Magnetic moments of Tm3Nd2Co2In4 (Pbam)

The starting structure is that of Tm5Ni2In4 (Pbam), with the Tm on one of its sites replaced by Nd, and Ni replaced by Co.

Method
VASP relaxed the atoms and the lattice in PBE, with PBE PAW potentials (Co, In_d, Nd_3, Tm_3), a 520 eV cutoff, Gaussian smearing of 0.1 eV and 3×2×7 k-points along the computed cell's own vectors. The spins are collinear and spin–orbit coupling is left out, so no moment has an orbital part. An atom's moment is the part within a sphere round it, so the atoms' moments needn't add up to the cell's.

Computing times, on virtual CPUs of a shared Intel Xeon server
Method | k-points | Work | Runs | Total CPU time
PBE (VASP) | 3×2×7 | 1 cell of 22 atoms, relaxed | 4 | 14 h
A total includes any relaxation, mostly from another method's geometry, and further runs for band edges, spin states, other properties or references, whose cells and meshes can differ.

The 4f electrons of Nd are frozen in the core, as in Nd³⁺, so no computed moment includes theirs. By Hund's rules the free ion has 3.27 μB, from spin and orbit together, and a crystal's field can lower that. The 4f electrons of Tm are frozen in the core, as in Tm³⁺, so no computed moment includes theirs. By Hund's rules the free ion has 7 μB, from spin and orbit together, and a crystal's field can lower that. The PBE formation energy is against the pure elements, each relaxed by the same method, and has no fitted corrections. In a test on known compounds, such values lay typically 0.05 eV per atom from measured enthalpies, and over 0.18 in one case of ten. It doesn't show whether the crystal is stable against other compounds.

Results
Property | Method and value
Net spin moment of the 22-atom cell, without the 4f electrons of Nd and Tm | PBE gives 0.01 μB
Formation energy | PBE gives −0.403 eV/atom
Volume | PBE gives 23.71 Å³ per atom

In PBE the state given has no atom with a moment of 0.1 μB or more, and no gap or one of under 0.1 eV. Its spins started with sizes of 2.5 μB on Co. The crystal was first relaxed from a start with parallel spins, and two other patterns of signs were then tried at that geometry. Both ended with much the same moments as the first. An order that wasn't tried may lie lower. The relaxation kept the symmetry of the atoms and their starting spins. Any distortions of under 0.02 Å were then averaged out.

Structure
The crystal is orthorhombic, Pbam (No. 55), with a = 7.994 Å, b = 17.930 Å, c = 3.640 Å. These and the sites are of the conventional cell, and the computed one has 22 atoms.

Element | Site | Position | Spin moment in PBE, without the 4f electrons of Nd and Tm (μB)
Co | 4h | 0.0175, 0.3070, 1/2 | 0.00
In | 4h | 0.2974, 0.0636, 1/2 | 0.00
In | 4h | 0.4218, 0.3516, 1/2 | 0.00
Nd | 4g | 0.2421, 0.2203, 0 | 0.00
Tm | 2a | 0, 0, 0 | 0.00
Tm | 4g | 0.1114, 0.4097, 0 | 0.00